Relaxed structures: TaNbC2

In TaNbC2, every Nb atom was replaced by V or Hf. Each began in the structure of TaNbC2, and the atoms and the lattice relaxed within its symmetry.

TaNbC2 (R-3m), relaxed in PBEsol (GPAW):
{"group": "R-3m", "cell": {"a": 3.141, "c": 15.403}, "sites": [["C", "6c", 0, 0, 0.2509], ["Nb", "3b", 0, 0, 0.5], ["Ta", "3a", 0, 0, 0]]}

TaNbC2 (R-3m), relaxed in optB88-vdW (VASP):
{"group": "R-3m", "cell": {"a": 3.18, "c": 15.601}, "sites": [["C", "6c", 0, 0, 0.252], ["Nb", "3b", 0, 0, 0.5], ["Ta", "3a", 0, 0, 0]]}

TaVC2 (R-3m), relaxed in PBEsol (GPAW):
{"group": "R-3m", "cell": {"a": 3.055, "c": 14.768}, "sites": [["C", "6c", 0, 0, 0.2458], ["Ta", "3a", 0, 0, 0], ["V", "3b", 0, 0, 0.5]]}

TaVC2 (R-3m), relaxed in optB88-vdW (VASP):
{"group": "R-3m", "cell": {"a": 3.083, "c": 14.905}, "sites": [["C", "6c", 0, 0, 0.2461], ["Ta", "3a", 0, 0, 0], ["V", "3b", 0, 0, 0.5]]}

TaHfC2 (R-3m), relaxed in PBEsol (GPAW):
{"group": "R-3m", "cell": {"a": 3.194, "c": 15.713}, "sites": [["C", "6c", 0, 0, 0.2533], ["Hf", "3b", 0, 0, 0.5], ["Ta", "3a", 0, 0, 0]]}

TaHfC2 (R-3m), relaxed in optB88-vdW (VASP):
{"group": "R-3m", "cell": {"a": 3.218, "c": 15.832}, "sites": [["C", "6c", 0, 0, 0.253], ["Hf", "3b", 0, 0, 0.5], ["Ta", "3a", 0, 0, 0]]}

TaHfC2 (R-3m), held on the lattice of TaNbC2, relaxed in PBEsol (GPAW):
{"group": "R-3m", "cell": {"a": 3.141, "c": 15.402}, "sites": [["C", "6c", 0, 0, 0.2531], ["Hf", "3b", 0, 0, 0.5], ["Ta", "3a", 0, 0, 0]]}

TaHfC2 (R-3m), held on the lattice of TaNbC2, relaxed in optB88-vdW (VASP):
{"group": "R-3m", "cell": {"a": 3.18, "c": 15.6}, "sites": [["C", "6c", 0, 0, 0.2528], ["Hf", "3b", 0, 0, 0.5], ["Ta", "3a", 0, 0, 0]]}
